Ce3SnO8 (C2/m)

This crystal was built from Ce3HfO8 (C2/m; itself made from CeO2 by substitution) by replacing Hf by Sn.

PBEsol: plane-wave DFT, gave the structure
HSE03: hybrid DFT, at the PBEsol geometry
MACE-MPA-0+D3(BJ): machine-learned potential, relaxed for itself
r2SCAN: meta-GGA DFT, relaxed for itself

Computing times, on virtual CPUs of a shared Intel Xeon (Granite Rapids) server
Method | k-points | One run
PBEsol | 7×7×4 | 96 s on 1 CPU
r2SCAN | 7×7×4 | 83 s on 2 CPUs
HSE03 | 4×4×2 | 3.2 min on 2 CPUs
MACE-MPA-0+D3(BJ) | n/a | under 1 s on 1 CPU
One run is the wall time to compute the 12-atom cell from scratch, at fixed geometry with those k-points, plus any analysis of its bands, orbitals and charges, which differs between methods.

A machine-learned potential finds that this structure, once disturbed, distorts and gains at least 30 meV per atom.

Property | PBEsol | HSE03 | MACE-MPA-0+D3(BJ) | r2SCAN
Band gap (eV) | 1.75 | 3.07 | n/a | 2.00
Formation energy (eV/atom) | −2.946 | n/a | −3.149 | −3.123
Volume per atom (Å³) | 12.66 | n/a | 12.84 | 12.84
Bulk modulus (GPa) | 189 | n/a | 186 | n/a
Shear modulus (GPa) | 61 | n/a | 61 | n/a
Debye temperature from elasticity (K) | 417 | n/a | 418 | n/a
Highest TO phonon at Γ (cm⁻¹) | 553 | n/a | 561 | n/a

In PBEsol the valence edge is mainly O p; the conduction edge is mainly Ce f.

At 0 K, PBEsol finds no imaginary vibration at the zone centre.

data_Ce3SnO8
_symmetry_space_group_name_H-M 'C2/m'
_symmetry_Int_Tables_number 12
_cell_length_a 12.617
_cell_length_b 3.76
_cell_length_c 6.501
_cell_angle_alpha 90
_cell_angle_beta 99.8
_cell_angle_gamma 90
loop_
_atom_site_label
_atom_site_fract_x
_atom_site_fract_y
_atom_site_fract_z
O1 0.5562 0 0.2019
O2 0.3161 0 0.4375
O3 0.0615 0 0.672
O4 0.1847 0 0.0605
Ce1 0 0 0
Ce2 0.249 0 0.7465
Sn1 0 0.5 0.5

Ce has 8 O at 2.30 to 2.42 Å; Sn has 8 O at 2.17 to 2.29 Å.